Relaxed structures: Mg4ZnO5

Films of Mg4ZnO5 with (001) faces were cut to different thicknesses. Each has the bulk's composition, and bare surfaces. Indices refer to the conventional cell of the ordered crystal (Immm). On the cubic axes of the simpler crystal in which Mg and Zn aren't told apart, (001) is of the type {110}. The in-plane lattice was held at the bulk's, and all atoms relaxed.

The (001) surface of Mg4ZnO5 (Immm), 7.5 Å film, relaxed in PBEsol (VASP):
10
Lattice="4.2213 0 0 0 2.9889 0 0 0 18.9923" pbc="T T F"
Mg 0 0 6.628
O 2.111 0 6.56
O 0 1.494 7.95
Mg 2.111 1.494 7.938
Zn 0 0 9.496
O 2.111 0 9.496
O 0 1.494 11.043
Mg 2.111 1.494 11.054
Mg 0 0 12.364
O 2.111 0 12.433

The (001) surface of Mg4ZnO5 (Immm), 14.9 Å film, relaxed in PBEsol (VASP):
20
Lattice="4.2213 0 0 0 2.9889 0 0 0 26.455" pbc="T T F"
Mg 0 0 6.631
O 2.111 0 6.556
O 0 1.494 7.947
Mg 2.111 1.494 7.922
Zn 0 0 9.523
O 2.111 0 9.501
O 0 1.494 11.026
Mg 2.111 1.494 10.97
Mg 0 0 12.499
O 2.111 0 12.476
O 0 1.494 13.979
Mg 2.111 1.494 13.956
O 2.111 0 15.429
Mg 0 0 15.485
Zn 2.111 1.494 16.932
O 0 1.494 16.954
Mg 0 0 18.533
O 2.111 0 18.508
Mg 2.111 1.494 19.824
O 0 1.494 19.899

The (001) surface of Mg4ZnO5 (Immm), 22.4 Å film, relaxed in PBEsol (VASP):
30
Lattice="4.2213 0 0 0 2.9889 0 0 0 33.9177" pbc="T T F"
Mg 0 0 6.627
O 2.111 0 6.553
O 0 1.494 7.943
Mg 2.111 1.494 7.918
Zn 0 0 9.518
O 2.111 0 9.497
O 0 1.494 11.022
Mg 2.111 1.494 10.967
Mg 0 0 12.493
O 2.111 0 12.473
O 0 1.494 13.976
Mg 2.111 1.494 13.958
O 2.111 0 15.426
Mg 0 0 15.469
O 0 1.494 16.959
Zn 2.111 1.494 16.959
Mg 0 0 18.448
O 2.111 0 18.491
O 0 1.494 19.942
Mg 2.111 1.494 19.96
Mg 0 0 21.424
O 2.111 0 21.445
O 0 1.494 22.896
Mg 2.111 1.494 22.95
Zn 0 0 24.4
O 2.111 0 24.42
O 0 1.494 25.974
Mg 2.111 1.494 25.999
Mg 0 0 27.29
O 2.111 0 27.365
